Ta2CoNiSi4 (Pm)

Ta2CoNiSi4 was built from Ti2CoNiSi4 (Pm; itself made from NiSi by substitution) by replacing Ti by Ta.

Structure relaxed by r2SCAN in our DFT code. Also run on that structure: RPA@r2SCAN (VASP). Relaxed separately: the hybrid HSE06 (our DFT code) and PBEsol (our DFT code).

Computing times, on virtual CPUs of a shared AMD EPYC server
Method | k-points | One run
r2SCAN (our DFT code) | 7×11×9 | 2.9 min on 1 CPU
r2SCAN (VASP) | 7×11×9 | not given
PBEsol (our DFT code) | 7×11×9 | 99 s on 1 CPU
r2SCAN+rVV10 (our DFT code) | 7×11×9 | 96 s on 1 CPU
HSE06 (our DFT code) | 6×9×7 | 2.9 min on 6 CPUs
RPA@r2SCAN (VASP) | n/a | not given
One run is the wall time to compute the 8-atom cell from scratch, at fixed geometry with those k-points, plus any analysis of its bands, orbitals and charges, which differs between methods. The RPA's time for a cell covers about twenty starts of its program, on the primitive cell and several k-meshes, which count as one run.

The properties listed below are for a state with no moment on Co or Ni. The RPA's numerical error is about 5 meV per atom in a crystal with a clear gap and 15 in one without, or at times three times that, so it doesn't resolve smaller differences. Its formation energies count from magnetic elements whose own energies can be 0.1 to 0.2 eV per atom off. HSE06 tends to make a metal's bands too wide and its moments too large, so a GGA is often nearer to measurement. The density of states is a broadened average over interpolated bands, and can be 20% or more from the value at the Fermi level itself.

The crystal is monoclinic (Pm). Its primitive cell in extended XYZ format, in Å:
8
Lattice="5.8885 0 -1.1495 0 3.8084 0 -1.0497 0 4.8216" pbc="T T T"
Si 4.305 1.904 2.436
Si 0.541 0 1.231
Si 0.816 1.904 2.825
Si 4.024 0 0.887
Ta 2.595 0 3.137
Ta 2.246 1.904 0.566
Co -0.244 0 3.684
Ni 5.074 1.904 -0.078

Formation energy (eV/atom): r2SCAN gives −0.362, HSE06 gives −0.367, PBEsol gives −0.481, RPA@r2SCAN gives −0.292
Volume per atom (Å³): r2SCAN gives 12.94, HSE06 gives 12.90, PBEsol gives 12.90
Density of states at E_F (states/eV per atom): r2SCAN gives 0.38, HSE06 gives 0.30, PBEsol gives 0.33

It has no band gap in r2SCAN. It has none in HSE06 either.